Relaxed structures: CuAlCl4

Shear strain was applied to CuAlCl4 between [001] and [110]. The strain is the decrease of the right angle between them, in hundredths of a radian. Indices refer to the conventional cell of the ordered crystal (P-42c). Only the atoms relaxed in the strained cells.

CuAlCl4 (P-42c), relaxed in PBEsol (VASP):
{"group": "P-42c", "cell": {"a": 5.401, "c": 9.876}, "sites": [["Al", "2d", 0, 0.5, 0.25], ["Cl", "8n", 0.2348, 0.269, 0.3737], ["Cu", "2e", 0, 0, 0]]}

CuAlCl4 (P-42c), +1.5% shear strain between [001] and [110], relaxed in PBEsol (VASP):
{"group": "Cc", "cell": {"a": 7.637, "b": 7.637, "c": 9.876, "beta": 90.86}, "sites": [["Al", "4a", 0.2502, 0.2508, 0.25], ["Cl", "4a", 0.0165, 0.2515, 0.1246], ["Cl", "4a", 0.2479, 0.4848, 0.3723], ["Cl", "4a", 0.2517, 0.019, 0.3751], ["Cl", "4a", 0.4824, 0.2477, 0.128], ["Cu", "4a", 0.0012, 0.0022, 0.5]]}

CuAlCl4 (P-42c), +3% shear strain between [001] and [110], relaxed in PBEsol (VASP):
{"group": "Cc", "cell": {"a": 7.638, "b": 7.637, "c": 9.877, "beta": 91.72}, "sites": [["Al", "4a", 0.2497, 0.2485, 0.2499], ["Cl", "4a", 0.0181, 0.2527, 0.3702], ["Cl", "4a", 0.2484, 0.4794, 0.1237], ["Cl", "4a", 0.2523, 0.0134, 0.129], ["Cl", "4a", 0.484, 0.2491, 0.3771], ["Cu", "4a", 0.4975, 0.4955, 0]]}

CuAlCl4 (P-42c), +4.5% shear strain between [001] and [110], relaxed in PBEsol (VASP) (doubtful):
{"group": "Cc", "cell": {"a": 7.639, "b": 7.637, "c": 9.879, "beta": 92.58}, "sites": [["Al", "4a", 0.2495, 0.2478, 0.2499], ["Cl", "4a", 0.0187, 0.253, 0.3685], ["Cl", "4a", 0.2487, 0.4776, 0.1224], ["Cl", "4a", 0.2524, 0.0116, 0.1304], ["Cl", "4a", 0.4845, 0.2499, 0.3789], ["Cu", "4a", 0.4962, 0.4931, 0.9999]]}
